Relaxed structures: Mg7Ga4

One point defect at a time was put into Mg7Ga4: Ga vacancy (10-fold site); Mg interstitial. The perfect cell has 33 atoms. Its lattice was held, and the atoms relaxed.

A neutral Ga vacancy (10-fold site) in Mg7Ga4 (P-6m2), 33-atom cell, relaxed in r2SCAN:
{"group": "Amm2", "cell": {"a": 9.721, "b": 8.861, "c": 15.348}, "sites": [["Ga", "2a", 0, 0, 0.6609], ["Ga", "4c", 0.2165, 0, 0.161], ["Ga", "4c", 0.3539, 0, 0.6623], ["Ga", "4e", 0.5, 0.2472, 0.9237], ["Ga", "8f", 0.1455, 0.2445, 0.9157], ["Mg", "2a", 0, 0, 0.0143], ["Mg", "2a", 0, 0, 0.4714], ["Mg", "2b", 0.5, 0, 0.8138], ["Mg", "4c", 0.166, 0, 0.8032], ["Mg", "4c", 0.323, 0, 0.986], ["Mg", "4c", 0.3351, 0, 0.4687], ["Mg", "4d", 0, 0.1888, 0.2558], ["Mg", "4e", 0.5, 0.2368, 0.1032], ["Mg", "8f", 0.1763, 0.2155, 0.5936], ["Mg", "8f", 0.3305, 0.2017, 0.2775]]}

A neutral Ga vacancy (10-fold site) in Mg7Ga4 (P-6m2), 33-atom cell, relaxed in PBEsol:
{"group": "Amm2", "cell": {"a": 9.653, "b": 8.877, "c": 15.375}, "sites": [["Ga", "2a", 0, 0, 0.6608], ["Ga", "4c", 0.2091, 0, 0.1608], ["Ga", "4c", 0.3533, 0, 0.6617], ["Ga", "4e", 0.5, 0.2459, 0.9241], ["Ga", "8f", 0.1488, 0.2441, 0.9159], ["Mg", "2a", 0, 0, 0.0111], ["Mg", "2a", 0, 0, 0.4692], ["Mg", "2b", 0.5, 0, 0.8135], ["Mg", "4c", 0.1669, 0, 0.8035], ["Mg", "4c", 0.3245, 0, 0.9875], ["Mg", "4c", 0.3357, 0, 0.4689], ["Mg", "4d", 0, 0.1873, 0.2578], ["Mg", "4e", 0.5, 0.2371, 0.1036], ["Mg", "8f", 0.1748, 0.2161, 0.5935], ["Mg", "8f", 0.3323, 0.1975, 0.2769]]}

A neutral Mg interstitial in Mg7Ga4 (P-6m2), 33-atom cell, relaxed in r2SCAN:
{"group": "Amm2", "cell": {"a": 9.721, "b": 8.861, "c": 15.348}, "sites": [["Ga", "2a", 0, 0, 0.6542], ["Ga", "2b", 0.5, 0, 0.3233], ["Ga", "4c", 0.1798, 0, 0.1535], ["Ga", "4c", 0.3194, 0, 0.6591], ["Ga", "4e", 0.5, 0.2424, 0.9107], ["Ga", "8f", 0.1445, 0.2449, 0.9074], ["Mg", "2a", 0, 0, 0.4623], ["Mg", "2a", 0, 0, 0.9974], ["Mg", "2b", 0.5, 0, 0.1479], ["Mg", "2b", 0.5, 0, 0.7978], ["Mg", "4c", 0.1579, 0, 0.803], ["Mg", "4c", 0.3144, 0, 0.456], ["Mg", "4c", 0.3244, 0, 0.9817], ["Mg", "4d", 0, 0.1924, 0.2503], ["Mg", "4e", 0.5, 0.194, 0.5847], ["Mg", "8f", 0.1688, 0.2229, 0.5828], ["Mg", "8f", 0.3198, 0.2122, 0.2597]]}

A neutral Mg interstitial in Mg7Ga4 (P-6m2), 33-atom cell, relaxed in PBEsol:
{"group": "Amm2", "cell": {"a": 9.653, "b": 8.877, "c": 15.375}, "sites": [["Ga", "2a", 0, 0, 0.6544], ["Ga", "2b", 0.5, 0, 0.3224], ["Ga", "4c", 0.1792, 0, 0.1539], ["Ga", "4c", 0.3189, 0, 0.6589], ["Ga", "4e", 0.5, 0.2423, 0.9106], ["Ga", "8f", 0.1483, 0.2446, 0.9077], ["Mg", "2a", 0, 0, 0.4601], ["Mg", "2a", 0, 0, 0.9967], ["Mg", "2b", 0.5, 0, 0.1473], ["Mg", "2b", 0.5, 0, 0.7981], ["Mg", "4c", 0.1577, 0, 0.8036], ["Mg", "4c", 0.3155, 0, 0.4567], ["Mg", "4c", 0.3255, 0, 0.982], ["Mg", "4d", 0, 0.1901, 0.2524], ["Mg", "4e", 0.5, 0.195, 0.5843], ["Mg", "8f", 0.1674, 0.2233, 0.5827], ["Mg", "8f", 0.3204, 0.2134, 0.2588]]}
